Ba2Ni3F10 (C2/m)

The starting structure is Materials Project mp-27680.

VASP relaxed the atoms and the lattice in PBE+U, with PBE PAW potentials (F, Ni_pv, Ba_sv_GW), a 520 eV cutoff, Gaussian smearing of 0.05 eV, U = 6.2 eV on Ni d and 4×4×3 k-points along the computed cell's own vectors. r2SCAN was run once at that geometry, with no U, from the same starting spins. The spins are collinear and spin–orbit coupling is left out, so no moment has an orbital part. An atom's moment is the part within a sphere round it, so the atoms' moments needn't add up to the cell's. In a test, such moments on V to Ni lay typically 0.2 to 0.4 μB from measured ordered moments. In a test, a search of spin orders like the one below ended with antiparallel spins for three in four known antiferromagnets, and with parallel ones for seven in eight ferromagnets.

Computing times, on virtual CPUs of a shared Intel Xeon server
Method | k-points | Work | Runs | Total CPU time
PBE+U (VASP) | 4×4×3 | 1 cell of 30 atoms, relaxed | 7 | 24 h
r2SCAN (VASP) | 4×4×3 | 1 cell of 30 atoms, fixed geometry | 1 | 13 h
A total includes any relaxation, mostly from another method's geometry, and further runs for band edges, spin states, other properties or references, whose cells and meshes can differ.

The PBE+U formation energy is against the pure elements, each relaxed by the same method but with no U on Ni. It includes the fitted corrections of Wang et al. (2021) that the Materials Project uses: −0.462 eV for each F and −2.541 eV for each Ni. In a test on known compounds, such values lay typically 0.05 eV per atom from measured enthalpies, and over 0.18 in one case of ten. It doesn't show whether the crystal is stable against other compounds.

The crystal is monoclinic (C2/m). Its 30-atom cell in fractional coordinates:
a, b, c = 9.833, 9.833, 7.91 Å; α, β, γ = 110.67°, 110.67°, 35.63°
F 0.5 0 0.5
F 0 0.5 0.5
F 0.7262 0.2738 0
F 0.2738 0.7262 0
F 0.2626 0.2626 0.218
F 0.7374 0.7374 0.782
F 0.0168 0.0168 0.6828
F 0.9832 0.9832 0.3172
F 0.3664 0.3664 0.7567
F 0.6336 0.6336 0.2433
F 0.1288 0.6472 0.4723
F 0.3528 0.8712 0.5277
F 0.8712 0.3528 0.5277
F 0.6472 0.1288 0.4723
F 0.8894 0.4106 0.976
F 0.5894 0.1106 0.024
F 0.1106 0.5894 0.024
F 0.4106 0.8894 0.976
F 0.5216 0.5216 0.6844
F 0.4784 0.4784 0.3156
Ni 0.2466 0.7534 0.5
Ni 0.7534 0.2466 0.5
Ni 0.3221 0.3221 0.4827
Ni 0.6779 0.6779 0.5173
Ni 0.4252 0.4252 0.0398
Ni 0.5748 0.5748 0.9602
Ba 0.2165 0.2165 0.8146
Ba 0.7835 0.7835 0.1854
Ba 0.1145 0.1145 0.2206
Ba 0.8855 0.8855 0.7794

Spin moments in μB, in the same order of atoms:
PBE+U: 0.00 0.00 0.00 0.00 0.03 −0.03 0.00 0.00 0.00 0.00 0.04 0.00 −0.04 0.00 0.02 −0.02 −0.02 0.02 0.02 −0.02 1.84 −1.84 1.83 −1.83 −1.84 1.84 0.00 0.00 0.00 0.00
r2SCAN: 0.00 0.00 0.00 0.00 0.04 −0.04 0.00 0.00 0.00 0.00 0.07 0.00 −0.07 0.00 0.04 −0.04 −0.04 0.04 0.03 −0.03 1.76 −1.76 1.74 −1.74 −1.76 1.76 0.00 0.00 0.00 0.00

Net spin moment of the 30-atom cell: PBE+U gives 0.00 μB, r2SCAN gives 0.00 μB
Formation energy: PBE+U gives −3.099 eV/atom
Volume: PBE+U gives 13.79 Å³ per atom

In PBE+U the state given has antiparallel spins that cancel, and a gap at the computed k-points. Its spins started with sizes of 3 μB on Ni. The crystal was first relaxed from a start with parallel spins, and two other patterns of signs were then tried at that geometry. The lower lay 11 meV per atom of Ni below the first state, so it was relaxed in its turn and is the one given. The first had parallel spins, with a net moment of 12.00 μB for this cell. An order that wasn't tried may lie lower. The relaxation kept the symmetry of the atoms and their starting spins. Any distortions of under 0.02 Å were then averaged out.